Relaxed structures: KCr3O8

One point defect at a time was put into KCr3O8: O vacancy (site 2 of 3); O interstitial. The perfect cell has 36 atoms. Its lattice was held, and the atoms relaxed.

A neutral O vacancy (site 2 of 3) in KCr3O8 (P-1), 36-atom cell, spin-polarized, relaxed in HSE06:
35
Lattice="-8.7414 0 -0.214 3.6597 -2.709 7.8374 4.3707 8.1269 0.107" pbc="T T T"
O -2.941 5.416 0.677
O -3.129 0.526 0.868
O 1.664 2.658 0.888
Cr -3.414 5.352 2.19
Cr -3.498 -0.014 2.297
Cr 1.015 2.641 2.331
O 0.262 6.602 2.308
O -4.241 3.933 2.387
O 0.171 1.224 2.481
O -0.006 3.921 2.459
O 4.352 6.646 2.713
O -4.755 0.931 2.988
O -2.131 5.421 3.175
O -2.215 0.02 3.252
O 2.134 2.759 3.495
Cr -0.272 5.37 3.805
Cr -0.328 -0.022 3.903
Cr 3.99 2.757 4.146
O -2.864 2.689 4.328
O 1.582 5.319 4.364
O 1.376 -0.115 4.635
Cr 3.026 0.136 4.726
O -4.897 -1.322 4.912
O -0.718 1.424 5.19
O -0.764 4.119 5.213
O -0.931 -1.226 5.338
Cr -1.662 2.747 5.411
O 3.803 4.242 5.352
O 3.517 1.571 5.549
Cr 2.685 5.445 5.539
O -2.222 2.736 6.892
O 2.038 5.307 6.975
K -0.831 0.201 7.661
K -0.606 5.376 7.667
K 3.572 2.734 7.804

A neutral O vacancy (site 2 of 3) in KCr3O8 (P-1), 36-atom cell, spin-polarized, relaxed in PBEsol (doubtful: it relaxed to a cell whose proportions differ from the given one's by over 8%):
35
Lattice="-8.6151 0 -0.1912 3.5896 -2.7065 7.6892 4.3075 8.1196 0.0956" pbc="T T T"
K -4.262 8.005 -0.093
O -2.884 5.392 0.638
O -2.959 0.482 0.756
O 1.611 2.686 0.811
Cr -3.395 -0.012 2.215
Cr -3.394 5.353 2.163
Cr 0.965 2.657 2.28
O 0.205 6.588 2.293
O 0.115 1.216 2.442
O -4.241 3.916 2.378
O -0.067 3.964 2.425
O 4.242 6.683 2.636
O -4.709 0.972 2.86
O -2.113 5.435 3.199
O -2.156 0.025 3.296
O 2.104 2.778 3.472
Cr -0.29 5.376 3.723
Cr -0.351 -0.012 3.828
Cr 3.912 2.761 4.058
O -2.876 2.649 4.243
Cr -5.586 0.149 4.332
O 1.512 5.333 4.261
O 1.385 -0.105 4.443
O -4.82 -1.271 4.829
O -0.671 1.396 5.11
O -0.747 4.151 5.117
O -0.836 -1.24 5.238
Cr -1.637 2.741 5.337
O 3.716 4.157 5.291
O 3.444 1.519 5.442
Cr 2.636 5.44 5.46
O -2.198 2.738 6.843
O 1.974 5.358 6.916
K -0.85 0.148 7.552
K 3.565 2.714 7.687

A neutral O vacancy (site 2 of 3) in KCr3O8 (P-1), 36-atom cell, spin-polarized, relaxed in r2SCAN:
35
Lattice="-8.5509 0 -0.1157 3.496 -2.7199 7.6675 4.2754 8.1597 0.0579" pbc="T T T"
O -2.901 5.45 0.676
O -2.973 0.488 0.822
O 1.575 2.643 0.837
Cr -3.428 5.4 2.188
Cr -3.448 -0.015 2.258
Cr 0.899 2.656 2.287
O 0.146 6.63 2.258
O 0.023 1.242 2.448
O -4.29 3.977 2.375
O -0.117 3.967 2.381
O 4.151 6.725 2.586
O -4.738 0.975 2.891
O -2.174 5.454 3.241
O -2.24 0.005 3.348
O 1.998 2.775 3.5
Cr -0.299 5.397 3.732
Cr -0.385 -0.016 3.863
Cr 3.873 2.776 4.013
O -2.795 2.695 4.179
O 1.556 5.351 4.196
Cr -5.548 0.136 4.443
O 1.347 -0.11 4.502
O -4.772 -1.321 4.903
O -0.704 4.136 5.148
O -0.698 1.403 5.181
O -0.86 -1.256 5.301
Cr -1.638 2.762 5.342
O 3.734 4.208 5.268
O 3.496 1.541 5.419
Cr 2.623 5.449 5.433
O -2.269 2.788 6.811
O 1.923 5.319 6.863
K -0.918 0.144 7.584
K 3.4 2.741 7.638
K -0.74 5.402 7.573

A neutral O vacancy (site 2 of 3) in KCr3O8 (P-1), 36-atom cell, spin-polarized, relaxed in r2SCAN+rVV10:
35
Lattice="-8.3827 0 -0.0371 3.3589 -2.7186 7.5096 4.1913 8.1558 0.0185" pbc="T T T"
K -4.353 2.812 -0.01
O -2.857 5.453 0.68
O -2.88 0.455 0.793
O 1.481 2.63 0.79
Cr -3.417 -0.019 2.218
Cr 0.801 2.66 2.238
Cr -3.427 5.419 2.176
O 0.057 6.634 2.204
O -0.205 3.979 2.319
O -0.092 1.26 2.405
O -4.31 4.009 2.355
O 3.993 6.758 2.466
O -4.698 1.008 2.813
O -2.212 5.461 3.274
O -2.272 -0.004 3.377
O 1.884 2.771 3.465
Cr -0.326 5.392 3.681
Cr -0.421 -0.013 3.819
Cr 3.775 2.779 3.897
O -2.721 2.7 4.068
O 1.541 5.347 4.067
O 1.325 -0.098 4.394
Cr -5.404 0.124 4.396
O -4.656 -1.327 4.905
O -0.66 4.121 5.1
O -0.69 1.385 5.164
O 3.675 4.182 5.186
O -0.81 -1.276 5.252
O 3.482 1.518 5.294
Cr -1.614 2.76 5.283
Cr 2.574 5.433 5.335
O -2.298 2.806 6.726
O 1.846 5.312 6.752
K -0.831 5.445 7.444
K 3.238 2.709 7.475

A neutral O interstitial in KCr3O8 (P-1), 36-atom cell, spin-polarized, relaxed in HSE06:
37
Lattice="-8.7414 0 -0.214 3.6597 -2.709 7.8374 4.3707 8.1269 0.107" pbc="T T T"
O -2.797 0.045 0.693
O -2.793 5.41 0.715
O 1.576 2.666 0.816
Cr -3.385 0.005 2.153
Cr -3.389 5.417 2.173
Cr 0.99 2.703 2.279
O -4.316 1.353 2.361
O -4.308 4.06 2.366
O 0.065 4.067 2.442
O 0.052 6.772 2.42
O 0.049 1.357 2.482
O 4.425 6.775 2.567
O -2.202 -0.018 3.256
O -2.197 5.429 3.267
O 2.179 2.709 3.375
Cr -4.681 2.706 3.725
Cr -0.342 -0.019 3.815
Cr -0.327 5.437 3.783
O -2.812 2.709 4.239
O 1.514 0.001 4.397
O 1.528 5.418 4.365
O -5.09 -1.356 5.055
O -0.754 4.057 5.123
O -0.731 -1.359 5.187
O -0.788 1.342 5.162
O 3.643 1.349 5.286
O 3.639 4.061 5.286
Cr -1.641 2.716 5.392
Cr 2.721 -0.005 5.475
Cr 2.71 5.412 5.471
O 5.897 2.772 6.899
O 2.116 5.401 6.934
O 2.156 -0.008 6.951
O -1.551 2.727 7.241
K -5.052 -2.669 7.604
K -0.683 -0.022 7.715
K 3.427 2.687 7.8

A neutral O interstitial in KCr3O8 (P-1), 36-atom cell, spin-polarized, relaxed in PBEsol (doubtful: it relaxed to a cell whose proportions differ from the given one's by over 8%):
37
Lattice="-8.6151 0 -0.1912 3.5896 -2.7065 7.6892 4.3075 8.1196 0.0956" pbc="T T T"
O -2.746 0.048 0.64
O -2.782 5.413 0.645
O 1.564 2.65 0.753
Cr -3.354 0.002 2.116
Cr -3.373 5.416 2.131
Cr 0.965 2.697 2.235
O -4.3 1.372 2.323
O -4.298 4.035 2.33
O 0.005 1.335 2.441
O 0.029 4.084 2.39
O 0.01 6.74 2.369
O 4.305 6.793 2.515
O -2.156 5.423 3.237
O -2.167 -0.016 3.255
O 2.164 2.705 3.357
Cr -4.592 2.702 3.674
Cr -0.33 5.424 3.716
Cr -0.35 -0.011 3.759
O -2.807 2.707 4.124
O 1.485 5.413 4.237
O 1.47 0 4.271
O -4.984 -1.377 4.972
O -0.707 4.078 5.021
O -0.689 -1.338 5.103
O -0.743 1.32 5.071
O 3.627 1.37 5.182
O 3.621 4.032 5.182
Cr -1.616 2.718 5.325
Cr 2.692 -0.004 5.374
Cr 2.679 5.402 5.371
O 5.75 2.781 6.794
O 2.116 -0.005 6.87
O 2.071 5.384 6.853
O -1.557 2.735 7.168
K -4.984 -2.654 7.473
K -0.674 -0.028 7.576
K 3.319 2.677 7.644

A neutral O interstitial in KCr3O8 (P-1), 36-atom cell, spin-polarized, relaxed in r2SCAN:
37
Lattice="-8.5509 0 -0.1157 3.496 -2.7199 7.6675 4.2754 8.1597 0.0579" pbc="T T T"
O -2.766 0.026 0.69
O -2.739 5.44 0.732
O 1.508 2.692 0.76
Cr -3.401 -0.002 2.151
Cr 0.881 2.719 2.226
Cr -3.402 5.441 2.179
O -4.339 1.368 2.334
O -4.33 4.063 2.339
O -0.07 1.355 2.404
O -0.063 4.093 2.379
O -0.079 6.79 2.36
O 4.202 6.81 2.445
O -2.248 -0.017 3.312
O -2.251 5.451 3.343
O 2.047 2.723 3.373
Cr -4.605 2.717 3.71
Cr -0.369 5.456 3.736
Cr -0.377 -0.015 3.752
O -2.751 2.719 4.128
O 1.494 0 4.206
O 1.501 5.443 4.189
O -4.94 -1.366 5.062
O -0.674 -1.355 5.132
O -0.718 1.342 5.104
O -0.697 4.086 5.082
O 3.599 1.368 5.181
O 3.597 4.069 5.179
Cr -1.599 2.724 5.341
Cr 2.658 5.435 5.349
Cr 2.664 0 5.353
O 5.681 2.755 6.709
O 2.039 0.003 6.823
O 2.02 5.422 6.814
O -1.568 2.731 7.189
K -5.016 -2.673 7.525
K -0.745 -0.035 7.585
K 3.255 2.703 7.618

A neutral O interstitial in KCr3O8 (P-1), 36-atom cell, spin-polarized, relaxed in r2SCAN+rVV10:
37
Lattice="-8.3827 0 -0.0371 3.3589 -2.7186 7.5096 4.1913 8.1558 0.0185" pbc="T T T"
O -2.748 0.034 0.691
O 1.452 2.682 0.717
O -2.678 5.418 0.765
Cr -3.412 -0.004 2.138
Cr 0.791 2.712 2.169
Cr -3.397 5.431 2.184
O -4.352 1.364 2.31
O -0.167 1.353 2.341
O -4.338 4.06 2.319
O -0.151 4.089 2.3
O -0.179 6.785 2.288
O 4.044 6.807 2.344
O -2.289 -0.024 3.328
O 1.923 2.713 3.35
O -2.289 5.434 3.391
Cr -0.409 -0.015 3.702
Cr -4.552 2.709 3.691
Cr -0.392 5.448 3.667
O -2.688 2.731 4.039
O 1.491 5.448 4.029
O 1.474 0.003 4.079
O -4.824 -1.385 5.05
O -0.596 4.044 5.001
O -0.631 -1.369 5.08
O -0.724 1.315 5.078
O 3.565 1.348 5.09
O 3.524 4.052 5.089
Cr 2.618 -0.012 5.25
Cr 2.598 5.429 5.237
Cr -1.563 2.74 5.276
O 5.534 3.023 6.53
O 1.967 -0.005 6.708
O 1.914 5.423 6.679
O -1.593 2.719 7.11
K -5.01 -2.695 7.439
K 3.136 2.678 7.442
K -0.784 -0.05 7.468
